Relaxed structures: MgTiO3

The Mg and Ti atoms of MgTiO3 were arranged in different patterns on the sites that they share. All patterns used one cell of 20 atoms with 8 of these sites, and the atoms and the lattice relaxed.

MgTiO3 (R-3), R-3 order with 25% unlike pairs, relaxed in HSE06 (VASP):
{"group": "R-3", "cell": {"a": 5.043, "c": 13.866}, "sites": [["Mg", "6c", 0, 0, 0.145], ["O", "18f", 0.0176, 0.6451, 0.9204], ["Ti", "6c", 0, 0, 0.3553]]}

MgTiO3 (R-3), R-3 order with 25% unlike pairs, relaxed in PBEsol (VASP):
{"group": "R-3", "cell": {"a": 5.051, "c": 13.851}, "sites": [["Mg", "6c", 0, 0, 0.145], ["O", "18f", 0.0182, 0.6456, 0.92], ["Ti", "6c", 0, 0, 0.3557]]}

MgTiO3 (R-3), R-3 order with 25% unlike pairs, relaxed in r2SCAN (VASP):
{"group": "R-3", "cell": {"a": 5.055, "c": 13.864}, "sites": [["Mg", "6c", 0, 0, 0.1455], ["O", "18f", 0.0184, 0.3714, 0.9198], ["Ti", "6c", 0, 0, 0.3556]]}

MgTiO3 (R32), R32 order with 75% unlike pairs, relaxed in HSE06 (VASP):
{"group": "R32", "cell": {"a": 5.078, "c": 13.616}, "sites": [["Mg", "6c", 0, 0, 0.3931], ["O", "9d", 0, 0.7145, 0], ["O", "9e", 0, 0.3247, 0.5], ["Ti", "6c", 0, 0, 0.1012]]}

MgTiO3 (R32), R32 order with 75% unlike pairs, relaxed in PBEsol (VASP):
{"group": "R32", "cell": {"a": 5.084, "c": 13.618}, "sites": [["Mg", "6c", 0, 0, 0.3932], ["O", "9d", 0, 0.7135, 0], ["O", "9e", 0, 0.3235, 0.5], ["Ti", "6c", 0, 0, 0.1012]]}

MgTiO3 (R32), R32 order with 75% unlike pairs, relaxed in r2SCAN (VASP):
{"group": "R32", "cell": {"a": 5.083, "c": 13.659}, "sites": [["Mg", "6c", 0, 0, 0.3937], ["O", "9d", 0, 0.7123, 0], ["O", "9e", 0, 0.3221, 0.5], ["Ti", "6c", 0, 0, 0.1011]]}

MgTiO3 (R-3), R-3 order with 62% unlike pairs, relaxed in HSE06 (VASP):
{"group": "R-3", "cell": {"a": 5.092, "c": 27.769}, "sites": [["Mg", "6c", 0, 0, 0.1809], ["Mg", "6c", 0, 0, 0.4268], ["O", "18f", 0.0017, 0.2951, 0.8785], ["O", "18f", 0.014, 0.3176, 0.3723], ["Ti", "6c", 0, 0, 0.0839], ["Ti", "6c", 0, 0, 0.3219]]}

MgTiO3 (R-3), R-3 order with 62% unlike pairs, relaxed in PBEsol (VASP):
{"group": "R-3", "cell": {"a": 5.097, "c": 27.721}, "sites": [["Mg", "6c", 0, 0, 0.0734], ["Mg", "6c", 0, 0, 0.3194], ["O", "18f", 0.002, 0.7058, 0.3783], ["O", "18f", 0.0122, 0.6956, 0.8724], ["Ti", "6c", 0, 0, 0.1783], ["Ti", "6c", 0, 0, 0.4164]]}

MgTiO3 (R-3), R-3 order with 62% unlike pairs, relaxed in r2SCAN (VASP):
{"group": "R-3", "cell": {"a": 5.1, "c": 27.767}, "sites": [["Mg", "6c", 0, 0, 0.073], ["Mg", "6c", 0, 0, 0.3195], ["O", "18f", 0.0016, 0.7051, 0.3782], ["O", "18f", 0.0122, 0.696, 0.8725], ["Ti", "6c", 0, 0, 0.1781], ["Ti", "6c", 0, 0, 0.4163]]}

MgTiO3 (R32), R32 order with 12% unlike pairs, relaxed in HSE06 (VASP):
{"group": "R32", "cell": {"a": 5.135, "c": 28.249}, "sites": [["Mg", "6c", 0, 0, 0.1845], ["Mg", "6c", 0, 0, 0.4553], ["O", "9d", 0, 0.6946, 0], ["O", "9e", 0, 0.7001, 0.5], ["O", "18f", 0.019, 0.3745, 0.4088], ["Ti", "6c", 0, 0, 0.0514], ["Ti", "6c", 0, 0, 0.2963]]}

MgTiO3 (R32), R32 order with 12% unlike pairs, relaxed in PBEsol (VASP):
{"group": "R32", "cell": {"a": 5.138, "c": 28.028}, "sites": [["Mg", "6c", 0, 0, 0.1854], ["Mg", "6c", 0, 0, 0.4547], ["O", "9d", 0, 0.6941, 0], ["O", "9e", 0, 0.7001, 0.5], ["O", "18f", 0.0192, 0.3133, 0.7428], ["Ti", "6c", 0, 0, 0.052], ["Ti", "6c", 0, 0, 0.2967]]}

MgTiO3 (R32), R32 order with 12% unlike pairs, relaxed in r2SCAN (VASP):
{"group": "R32", "cell": {"a": 5.142, "c": 28.086}, "sites": [["Mg", "6c", 0, 0, 0.1852], ["Mg", "6c", 0, 0, 0.4551], ["O", "9d", 0, 0.6939, 0], ["O", "9e", 0, 0.6995, 0.5], ["O", "18f", 0.0181, 0.3134, 0.743], ["Ti", "6c", 0, 0, 0.0523], ["Ti", "6c", 0, 0, 0.2965]]}
